Computed properties of Cu2FBr (P213)

This crystal was modelled from Cu2ClBr (P213; itself made from CuBr by substitution) by replacing Cl by F.

Method
Structure relaxed by LDA in the program VASP. Also run on that structure: the hybrid PBE0 (VASP). Relaxed separately: the machine-learned potential PET-MAD-S 1.6.

Computing times, on virtual CPUs of a shared server
Method | k-points | One run
LDA (VASP) | 4×4×4 | not given
MS2 (GPAW) | 4×4×4 | 4.7 min on 6 CPUs
PBE0 (VASP) | 2×2×2 | not given
PET-MAD-S 1.6 | n/a | under 1 s on 1 CPU
One run is the wall time to compute the 16-atom cell from scratch, at fixed geometry with those k-points, plus any analysis of its bands, orbitals and charges, which differs between methods.

A machine-learned potential finds that this structure, once disturbed, distorts and gains at least 68 meV per atom. The formation energy's elemental references include the Br2 molecule.

Properties
Method | Band gap (eV) | Formation energy (eV/atom) | Volume per atom (Å³)
LDA | 0.00 | −0.689 | 14.77
PBE0 | 2.16 | n/a | n/a
PET-MAD-S 1.6 | n/a | −0.664 | 15.96

It has no band gap in LDA.

Stability
At 0 K, PET-MAD-S 1.6 finds it unstable, with imaginary vibration at the zone centre (down to 57i cm⁻¹).

Structure
The crystal is cubic (P213). Its primitive cell in POSCAR format:
Cu2FBr
1.0
6.1824 0 0
0 6.1824 0
0 0 6.1824
F Cu Br
4 8 4
Direct
0.8342 0.8342 0.8342
0.6658 0.1658 0.3342
0.3342 0.6658 0.1658
0.1658 0.3342 0.6658
0.647 0.647 0.647
0.853 0.353 0.147
0.147 0.853 0.353
0.353 0.147 0.853
0.4198 0.4198 0.4198
0.0802 0.5802 0.9198
0.9198 0.0802 0.5802
0.5802 0.9198 0.0802
0.195 0.195 0.195
0.305 0.805 0.695
0.695 0.305 0.805
0.805 0.695 0.305